Relaxed structures from a DFT study of interstitial P in AlSb (F-43m)

They can include metastable forms and reference structures, such as a clean host or a free molecule. Learned potentials proposed many of the starting structures, and made any amorphous part.

A periodic cell (Al27PSb27, charge +1), relaxed in DD-RSH-CAM:
55
Lattice="9.2372 0 -9.2372 0 9.2372 -9.2372 9.2372 9.2372 0" pbc="T T T"
Sb 16.853 16.83 -16.861
Sb 10.412 10.699 -16.756
Sb 13.875 13.889 -16.827
Al 12.282 9.252 -15.392
Al 15.369 18.438 -15.353
Al 18.457 15.35 -15.343
Al 12.272 15.42 -15.321
Sb 7.796 10.696 -13.887
Sb 10.808 7.621 -13.812
Sb 13.802 10.779 -13.837
Sb 16.889 13.844 -13.818
Sb 10.751 13.897 -13.777
Sb 13.824 16.947 -13.786
Al 6.383 12.347 -12.421
Al 9.298 9.188 -12.277
Al 15.303 9.201 -12.296
Al 12.289 12.318 -12.277
Al 18.355 12.264 -12.281
Al 15.366 15.383 -12.28
Al 3.08 9.293 -12.219
Al 9.245 15.468 -12.24
Sb 5.009 10.667 -10.974
Sb 7.758 7.625 -10.768
Sb 10.634 4.593 -10.716
Sb 13.821 7.653 -10.713
Sb 16.799 10.75 -10.738
Sb 10.783 10.762 -10.737
Sb 7.748 13.869 -10.732
Sb 13.81 13.874 -10.742
Sb 10.766 17.008 -10.678
Al 3.739 12.315 -9.426
Al 3.048 6.169 -9.193
Al 6.293 9.175 -9.195
Al 12.295 9.215 -9.187
Al 18.269 9.157 -9.196
Al 9.265 12.309 -9.195
Al 15.301 12.303 -9.198
Al 6.145 15.345 -9.213
Al 9.2 6.157 -9.102
Sb 7.577 4.648 -7.668
Sb 4.593 7.757 -7.711
Sb 10.754 7.714 -7.623
Sb 13.824 10.747 -7.637
Sb 7.736 10.776 -7.647
Sb 10.783 13.852 -7.645
Al 3.064 3.061 -6.108
Al 9.125 3.23 -6.069
Al 6.098 6.224 -6.124
Al 9.238 9.252 -6.062
Al 6.166 12.268 -6.111
Sb 4.662 4.573 -4.602
Sb 7.668 7.709 -4.566
Sb 10.772 10.803 -4.528
Al 3.147 6.06 -3.031
P 1.753 2.145 -0.65

A periodic cell (Al27PSb27, charge -1), relaxed in DD-RSH-CAM:
55
Lattice="9.2372 0 -9.2372 0 9.2372 -9.2372 9.2372 9.2372 0" pbc="T T T"
Sb 13.927 13.863 -16.974
Sb 10.838 10.872 -16.877
Sb 16.891 16.93 -16.897
Al 9.233 12.315 -15.366
Al 12.347 15.337 -15.405
Al 15.381 18.442 -15.385
Sb 10.794 7.663 -13.911
Sb 7.698 10.741 -13.868
Sb 13.904 10.727 -13.907
Sb 10.798 13.792 -13.877
Sb 16.988 13.865 -13.935
Sb 13.897 16.888 -13.894
Al 3.141 9.247 -12.363
Al 9.266 9.203 -12.351
Al 12.364 12.258 -12.359
Al 15.42 15.338 -12.354
Al 6.159 12.261 -12.313
Al 9.471 15.474 -12.287
P 11.715 16.42 -11.709
Sb 7.764 13.801 -10.907
Sb 10.805 4.634 -10.804
Sb 7.711 7.671 -10.816
Sb 13.906 7.662 -10.795
Sb 10.81 10.736 -10.807
Sb 4.615 10.752 -10.767
Sb 16.876 10.872 -10.846
Sb 13.894 13.794 -10.804
Sb 9.855 16.562 -9.849
Al 12.309 15.478 -9.483
Al 9.253 6.155 -9.251
Al 6.186 9.213 -9.253
Al 12.351 9.2 -9.264
Al 9.275 12.314 -9.28
Al 6.267 15.345 -9.314
Al 15.374 12.314 -9.235
Al 9.062 0.349 -9.069
Sb 4.612 7.655 -7.776
Sb 10.911 13.808 -7.784
Sb 7.718 4.598 -7.715
Sb 10.818 7.668 -7.705
Sb 13.87 10.742 -7.702
Sb 7.746 10.758 -7.74
Al 9.32 15.35 -6.283
Al 6.181 6.138 -6.176
Al 3.106 9.194 -6.209
Al 9.259 9.211 -6.178
Al 6.203 12.286 -6.198
Al 12.31 12.26 -6.169
Sb 4.644 4.571 -4.65
Sb 7.78 7.655 -4.606
Sb 10.777 10.748 -4.61
Al 0.021 3.111 -3.117
Al 3.124 6.146 -3.127
Al 6.205 9.191 -3.107
Al 3.114 3.112 -0.015

A periodic cell (Al27PSb27, net moment 1 μB), relaxed in DD-RSH-CAM:
55
Lattice="9.2372 0 -9.2372 0 9.2372 -9.2372 9.2372 9.2372 0" pbc="T T T"
Sb 13.912 13.834 -16.988
Sb 10.829 10.817 -16.923
Sb 16.856 16.934 -16.817
Al 9.241 12.299 -15.405
Al 12.362 15.348 -15.436
Al 6.125 9.246 -15.328
Sb 10.807 7.671 -13.889
Sb 13.892 10.722 -13.922
Sb 7.728 10.765 -13.852
Sb 10.834 13.77 -13.924
Sb 16.982 13.845 -13.929
Sb 13.89 16.882 -13.878
Al 12.373 12.252 -12.358
Al 15.446 15.349 -12.354
Al 9.464 15.454 -12.383
Al 9.276 9.208 -12.339
Al 6.206 12.317 -12.321
P 11.617 16.429 -11.63
Sb 16.847 10.879 -10.875
Sb 10.807 4.623 -10.805
Sb 7.724 7.675 -10.812
Sb 13.9 7.671 -10.795
Sb 10.827 10.738 -10.804
Sb 4.643 10.763 -10.8
Sb 13.916 13.792 -10.826
Sb 7.806 13.868 -10.827
Sb 9.834 16.558 -9.799
Al 12.323 15.391 -9.441
Al 9.264 6.15 -9.26
Al 6.187 9.215 -9.271
Al 12.357 9.204 -9.254
Al 9.313 12.302 -9.258
Al 6.232 15.381 -9.271
Al 15.377 12.32 -9.231
Al 8.927 0.354 -9.035
Sb 4.611 7.657 -7.793
Sb 7.738 10.765 -7.753
Sb 7.728 4.602 -7.726
Sb 10.817 7.67 -7.715
Sb 13.88 10.745 -7.699
Sb 10.903 13.804 -7.734
Al 6.178 6.133 -6.197
Al 3.102 9.181 -6.213
Al 9.261 9.221 -6.205
Al 6.197 12.282 -6.203
Al 9.319 15.358 -6.234
Al 12.344 12.254 -6.15
Sb 4.657 4.59 -4.642
Sb 7.767 7.675 -4.637
Sb 10.769 10.749 -4.623
Al 0.029 3.105 -3.114
Al 3.125 6.141 -3.113
Al 6.184 9.19 -3.122
Al 12.367 9.246 -3.15
Al 3.109 3.081 -0.042

A periodic cell (Al27PSb27, charge -3), relaxed in DD-RSH-CAM:
55
Lattice="9.2372 0 -9.2372 0 9.2372 -9.2372 9.2372 9.2372 0" pbc="T T T"
Sb 13.905 13.878 -17.115
Sb 10.797 10.809 -16.915
Sb 16.939 16.949 -16.935
Al 15.246 12.439 -15.249
Al 12.52 15.198 -15.196
P 13.841 13.745 -13.87
Sb 17.11 13.868 -13.901
Sb 13.854 17.125 -13.86
Sb 10.758 7.722 -13.842
Sb 13.865 10.566 -13.847
Sb 7.72 10.772 -13.836
Sb 10.601 13.881 -13.803
Al 12.465 12.439 -12.462
Al 15.175 15.18 -12.532
Al 12.308 6.173 -12.304
Al 6.167 12.32 -12.308
Al 9.213 9.21 -12.229
Sb 7.578 7.576 -10.898
Sb 10.758 4.639 -10.755
Sb 13.842 7.723 -10.752
Sb 4.64 10.77 -10.756
Sb 10.828 10.815 -10.835
Sb 16.923 10.805 -10.791
Sb 10.776 16.949 -10.778
Sb 7.724 13.837 -10.749
Sb 13.814 13.864 -10.596
Al 6.249 9.212 -9.261
Al 9.242 0.033 -9.234
Al 6.148 3.09 -9.193
Al 3.06 6.167 -9.175
Al 9.233 6.266 -9.243
Al 12.229 9.216 -9.219
Al 9.237 12.224 -9.237
Sb 7.721 4.639 -7.718
Sb 4.633 7.723 -7.721
Sb 13.835 10.77 -7.717
Sb 10.754 13.838 -7.724
Sb 10.882 7.588 -7.593
Sb 7.643 10.815 -7.642
Al 6.164 0.066 -6.163
Al 0.067 6.167 -6.177
Al 6.169 6.173 -6.17
Al 3.077 9.187 -6.161
Al 9.258 9.215 -6.244
Al 12.312 12.322 -6.165
Al 9.203 3.099 -6.14
Sb 4.621 4.633 -4.617
Sb 7.719 7.724 -4.635
Sb 10.759 10.773 -4.64
Al 3.074 0.066 -3.076
Al 0.042 3.094 -3.093
Al 9.165 6.172 -3.058
Al 6.17 9.179 -3.067
Al 6.181 6.171 -0.068
Al 3.096 3.095 -0.038

A periodic cell (Al27PSb27, charge -2, net moment 1 μB), relaxed in DD-RSH-CAM:
55
Lattice="9.2372 0 -9.2372 0 9.2372 -9.2372 9.2372 9.2372 0" pbc="T T T"
Sb 13.895 13.872 -17.062
Sb 10.797 10.79 -16.917
Sb 16.934 16.959 -16.932
Al 15.254 12.352 -15.27
Al 12.514 15.284 -15.215
Sb 13.863 10.536 -13.85
P 13.838 13.819 -13.872
Sb 17.039 13.861 -13.892
Sb 13.853 17.183 -13.86
Sb 10.747 7.688 -13.845
Sb 7.73 10.795 -13.841
Sb 10.673 13.874 -13.815
Al 15.178 15.264 -12.516
Al 12.459 12.351 -12.442
Al 12.309 6.159 -12.307
Al 9.215 9.213 -12.26
Al 6.164 12.323 -12.312
Sb 7.599 7.603 -10.877
Sb 10.76 4.631 -10.761
Sb 10.809 10.8 -10.815
Sb 16.921 10.787 -10.79
Sb 7.716 13.849 -10.764
Sb 10.782 16.959 -10.777
Sb 13.843 7.693 -10.748
Sb 4.635 10.792 -10.749
Sb 13.822 13.858 -10.649
Al 6.217 9.214 -9.26
Al 9.241 0.025 -9.234
Al 6.16 3.09 -9.214
Al 3.052 6.159 -9.2
Al 9.233 6.242 -9.243
Al 12.261 9.221 -9.22
Al 9.237 12.258 -9.238
Sb 7.721 4.629 -7.709
Sb 4.633 7.692 -7.725
Sb 7.661 10.799 -7.663
Sb 13.841 10.792 -7.725
Sb 10.762 13.846 -7.71
Sb 10.857 7.619 -7.616
Al 6.178 0.098 -6.174
Al 3.079 3.087 -6.16
Al 0.028 6.156 -6.184
Al 6.17 6.158 -6.167
Al 3.059 9.153 -6.176
Al 9.255 9.221 -6.212
Al 9.233 3.096 -6.147
Sb 4.622 4.631 -4.617
Sb 7.729 7.69 -4.63
Sb 10.748 10.796 -4.633
Al 3.062 0.097 -3.063
Al 0.013 3.093 -3.083
Al 9.208 6.163 -3.05
Al 6.184 9.148 -3.055
Al 3.085 3.093 -0.017
Al 6.191 6.164 -0.039

A periodic cell (Al27PSb27, net moment 1 μB), relaxed in HSE06:
55
Lattice="9.2372 0 -9.2372 0 9.2372 -9.2372 9.2372 9.2372 0" pbc="T T T"
Sb 13.88 13.842 -16.959
Sb 17.042 16.946 -16.983
Sb 9.835 10.401 -15.957
Al 6.229 9.224 -15.428
Sb 13.848 10.736 -13.951
Sb 10.9 7.644 -13.89
Sb 16.976 13.843 -13.91
Sb 13.911 16.912 -13.908
Sb 10.827 13.896 -13.845
Sb 7.618 10.777 -13.738
Al 9.317 9.2 -12.389
Al 12.338 12.261 -12.372
Al 15.435 15.361 -12.361
Al 12.363 18.428 -12.356
Al 6.127 12.327 -12.251
Al 9.242 15.379 -12.326
Sb 10.771 4.591 -10.783
Sb 7.744 7.686 -10.849
Sb 13.894 7.67 -10.8
Sb 4.656 10.725 -10.802
Sb 10.808 10.751 -10.81
Sb 17.004 10.754 -10.795
Sb 7.728 13.844 -10.773
Sb 13.892 13.802 -10.843
Sb 10.834 16.849 -10.846
Al 9.266 6.183 -9.272
Al 6.208 9.192 -9.275
Al 12.361 9.22 -9.271
Al 0.227 9.293 -9.305
Al 9.276 12.287 -9.26
Al 15.422 12.27 -9.28
Al 12.373 15.332 -9.28
Al 6.207 15.396 -9.243
P 2.376 10.275 -8.547
Sb 7.611 4.72 -7.793
Sb 4.679 7.633 -7.747
Sb 10.807 7.701 -7.726
Sb 7.724 10.754 -7.732
Sb 13.9 10.751 -7.717
Sb 10.828 13.816 -7.725
Al 3.086 9.23 -6.361
Al 0.075 6.142 -6.18
Al 6.141 6.162 -6.153
Al 12.346 6.16 -6.2
Al 9.264 9.229 -6.181
Al 6.187 12.294 -6.193
Al 12.357 12.283 -6.175
Al 8.927 3.43 -5.956
Sb 4.644 4.587 -4.621
Sb 7.727 7.681 -4.647
Sb 10.816 10.749 -4.636
Al 3.108 6.097 -3.071
Al 6.178 9.213 -3.118
Al 9.262 12.3 -3.125
Al 3.134 3.088 -0.075

A periodic cell (Al27PSb27, net moment 1 μB), relaxed in DD-RSH-CAM:
55
Lattice="9.2372 0 -9.2372 0 9.2372 -9.2372 9.2372 9.2372 0" pbc="T T T"
Sb 13.88 13.842 -16.958
Sb 17.043 16.947 -16.985
Sb 9.834 10.4 -15.957
Al 6.232 9.223 -15.429
Sb 13.848 10.736 -13.952
Sb 10.903 7.646 -13.892
Sb 16.976 13.844 -13.911
Sb 13.912 16.913 -13.909
Sb 10.829 13.896 -13.844
Sb 7.619 10.776 -13.738
Al 9.319 9.2 -12.392
Al 12.339 12.26 -12.371
Al 15.435 15.361 -12.361
Al 12.362 18.427 -12.357
Al 9.241 15.378 -12.326
Al 6.125 12.326 -12.249
Sb 7.745 7.687 -10.85
Sb 10.769 4.59 -10.782
Sb 13.894 7.67 -10.8
Sb 4.653 10.724 -10.799
Sb 10.807 10.75 -10.809
Sb 17.004 10.754 -10.795
Sb 7.728 13.844 -10.772
Sb 13.892 13.802 -10.843
Sb 10.834 16.849 -10.845
Al 9.267 6.184 -9.272
Al 6.209 9.191 -9.275
Al 12.362 9.22 -9.271
Al 0.227 9.296 -9.304
Al 9.276 12.287 -9.26
Al 15.421 12.269 -9.28
Al 12.373 15.331 -9.279
Al 6.206 15.397 -9.242
P 2.379 10.271 -8.55
Sb 7.61 4.721 -7.796
Sb 4.679 7.633 -7.747
Sb 10.807 7.702 -7.726
Sb 7.724 10.754 -7.732
Sb 13.9 10.75 -7.716
Sb 10.827 13.817 -7.725
Al 3.086 9.232 -6.362
Al 0.076 6.144 -6.179
Al 6.14 6.162 -6.152
Al 12.346 6.16 -6.2
Al 9.264 9.229 -6.181
Al 6.187 12.294 -6.192
Al 12.357 12.283 -6.175
Al 8.927 3.433 -5.956
Sb 4.643 4.586 -4.62
Sb 7.728 7.681 -4.647
Sb 10.817 10.749 -4.636
Al 3.106 6.095 -3.071
Al 6.178 9.213 -3.118
Al 9.261 12.3 -3.126
Al 3.13 3.088 -0.071

A periodic cell (Al27PSb27, atomic moments summing to 0.4 μB), relaxed in r2SCAN+rVV10:
55
Lattice="9.2372 0 -9.2372 0 9.2372 -9.2372 9.2372 9.2372 0" pbc="T T T"
Sb 17.035 16.941 -16.992
Sb 13.877 13.846 -16.95
Sb 9.822 10.394 -15.972
Al 6.229 9.223 -15.427
Sb 13.849 10.734 -13.958
Sb 10.91 7.644 -13.888
Sb 16.982 13.848 -13.914
Sb 13.913 16.916 -13.901
Sb 10.837 13.891 -13.848
Sb 7.624 10.781 -13.743
Al 9.318 9.2 -12.393
Al 12.346 12.26 -12.372
Al 15.439 15.363 -12.361
Al 12.36 18.427 -12.351
Al 6.122 12.32 -12.25
Al 9.242 15.371 -12.332
Sb 7.744 7.691 -10.851
Sb 10.766 4.593 -10.776
Sb 13.892 7.67 -10.807
Sb 4.652 10.724 -10.793
Sb 10.809 10.751 -10.815
Sb 17.005 10.751 -10.799
Sb 7.724 13.842 -10.777
Sb 13.895 13.804 -10.845
Sb 10.828 16.842 -10.847
Al 9.263 6.19 -9.273
Al 6.209 9.19 -9.273
Al 12.362 9.222 -9.274
Al 0.222 9.295 -9.307
Al 9.274 12.287 -9.264
Al 15.423 12.27 -9.285
Al 12.375 15.333 -9.279
Al 6.197 15.392 -9.249
P 2.394 10.265 -8.568
Sb 7.615 4.715 -7.8
Sb 4.684 7.628 -7.741
Sb 10.808 7.703 -7.728
Sb 7.725 10.754 -7.732
Sb 13.903 10.751 -7.72
Sb 10.828 13.813 -7.729
Al 3.085 9.238 -6.371
Al 0.082 6.147 -6.185
Al 6.146 6.153 -6.154
Al 12.348 6.169 -6.195
Al 9.265 9.228 -6.18
Al 6.191 12.297 -6.191
Al 12.358 12.282 -6.176
Al 8.945 3.432 -5.971
Sb 4.645 4.583 -4.622
Sb 7.727 7.676 -4.649
Sb 10.816 10.75 -4.635
Al 3.107 6.089 -3.069
Al 6.179 9.213 -3.123
Al 9.263 12.303 -3.125
Al 3.128 3.099 -0.062

A periodic cell (Al27PSb27, atomic moments summing to 0.4 μB), relaxed in r2SCAN+rVV10:
55
Lattice="9.2372 0 -9.2372 0 9.2372 -9.2372 9.2372 9.2372 0" pbc="T T T"
Sb 13.919 13.834 -16.972
Sb 10.851 10.836 -16.879
Sb 16.846 16.94 -16.828
Al 9.231 12.316 -15.386
Al 12.361 15.359 -15.436
Sb 10.796 7.669 -13.901
Sb 13.923 10.71 -13.905
Sb 7.707 10.756 -13.869
Sb 10.843 13.775 -13.906
Sb 17.002 13.837 -13.927
Sb 13.905 16.888 -13.894
Al 9.264 9.208 -12.351
Al 12.384 12.239 -12.359
Al 15.454 15.346 -12.37
Al 9.434 15.409 -12.344
P 11.596 16.474 -11.574
Sb 16.872 10.881 -10.854
Sb 7.742 13.824 -10.858
Sb 10.818 4.62 -10.809
Sb 7.723 7.67 -10.818
Sb 13.899 7.669 -10.805
Sb 10.81 10.744 -10.817
Sb 4.633 10.751 -10.788
Sb 13.934 13.783 -10.839
Sb 9.781 16.564 -9.809
Al 12.349 15.376 -9.465
Al 9.267 6.146 -9.268
Al 6.196 9.212 -9.265
Al 12.349 9.209 -9.275
Al 9.293 12.312 -9.28
Al 6.221 15.373 -9.278
Al 15.391 12.32 -9.238
Al 8.975 0.37 -9.018
Sb 4.609 7.651 -7.801
Sb 7.75 10.763 -7.753
Sb 10.888 13.822 -7.762
Sb 7.726 4.61 -7.726
Sb 10.818 7.672 -7.728
Sb 13.861 10.76 -7.725
Al 6.184 6.146 -6.194
Al 3.124 9.178 -6.195
Al 9.274 9.219 -6.202
Al 6.212 12.278 -6.197
Al 12.322 12.27 -6.182
Al 9.302 15.363 -6.245
Al 15.34 9.256 -6.129
Sb 4.638 4.594 -4.67
Sb 7.791 7.666 -4.631
Sb 10.784 10.746 -4.629
Al 12.39 9.241 -3.158
Al 0.046 3.092 -3.112
Al 6.16 3.055 -3.111
Al 3.12 6.145 -3.126
Al 6.222 9.183 -3.102
Al 3.114 3.085 -0.029
